Relaxed structures: NbWMoS6

Biaxial strain was applied to NbWMoS6 in the (100) plane. Positive strain is tensile. Indices refer to the conventional cell of the ordered crystal (Cm). The atoms and the rest of the lattice relaxed, so that the only stress is the imposed one.

NbWMoS6 (Cm), -1% biaxial strain in the (100) plane, relaxed in PBE+D3(BJ) (GPAW):
{"group": "Cm", "cell": {"a": 11.894, "b": 3.179, "c": 9.375, "beta": 118.67}, "sites": [["Mo", "2a", 0.0012, 0, 0.0015], ["Nb", "2a", 0.3357, 0, 0.6694], ["S", "2a", 0.0102, 0, 0.7502], ["S", "2a", 0.1041, 0, 0.4729], ["S", "2a", 0.1716, 0.5, 0.0779], ["S", "2a", 0.2739, 0.5, 0.8156], ["S", "2a", 0.3361, 0, 0.4072], ["S", "2a", 0.4389, 0, 0.1425], ["W", "2a", 0.1644, 0.5, 0.3286]]}

NbWMoS6 (Cm), +1% biaxial strain in the (100) plane, relaxed in PBE+D3(BJ) (GPAW):
{"group": "Cm", "cell": {"a": 11.881, "b": 3.243, "c": 9.563, "beta": 120.23}, "sites": [["Mo", "2a", 0.4985, 0.5, 0.9978], ["Nb", "2a", 0.1641, 0.5, 0.3298], ["S", "2a", 0.0632, 0.5, 0.8646], ["S", "2a", 0.1618, 0.5, 0.5863], ["S", "2a", 0.2285, 0, 0.1916], ["S", "2a", 0.3264, 0, 0.9153], ["S", "2a", 0.3983, 0.5, 0.5349], ["S", "2a", 0.4881, 0.5, 0.2429], ["W", "2a", 0.335, 0, 0.6707]]}

NbWMoS6 (Cm), +2% biaxial strain in the (100) plane, relaxed in PBE+D3(BJ) (GPAW):
{"group": "Cm", "cell": {"a": 11.874, "b": 3.276, "c": 9.658, "beta": 121.1}, "sites": [["Mo", "2a", 0.4984, 0.5, 0.9974], ["Nb", "2a", 0.164, 0.5, 0.3294], ["S", "2a", 0.0645, 0.5, 0.8686], ["S", "2a", 0.1606, 0.5, 0.5827], ["S", "2a", 0.2299, 0, 0.1957], ["S", "2a", 0.3252, 0, 0.9115], ["S", "2a", 0.3997, 0.5, 0.5392], ["S", "2a", 0.4871, 0.5, 0.2392], ["W", "2a", 0.3348, 0, 0.6703]]}

NbWMoS6 (Cm), +2% biaxial strain in the (100) plane, other dimensions held, relaxed in PBE+D3(BJ) (GPAW):
{"group": "Cm", "cell": {"a": 11.944, "b": 3.276, "c": 9.659, "beta": 119.92}, "sites": [["Mo", "2a", 0.4985, 0.5, 0.9978], ["Nb", "2a", 0.1642, 0.5, 0.3298], ["S", "2a", 0.0615, 0.5, 0.8647], ["S", "2a", 0.1636, 0.5, 0.5864], ["S", "2a", 0.2267, 0, 0.1914], ["S", "2a", 0.3278, 0, 0.9148], ["S", "2a", 0.3969, 0.5, 0.5355], ["S", "2a", 0.4897, 0.5, 0.2424], ["W", "2a", 0.3352, 0, 0.671]]}
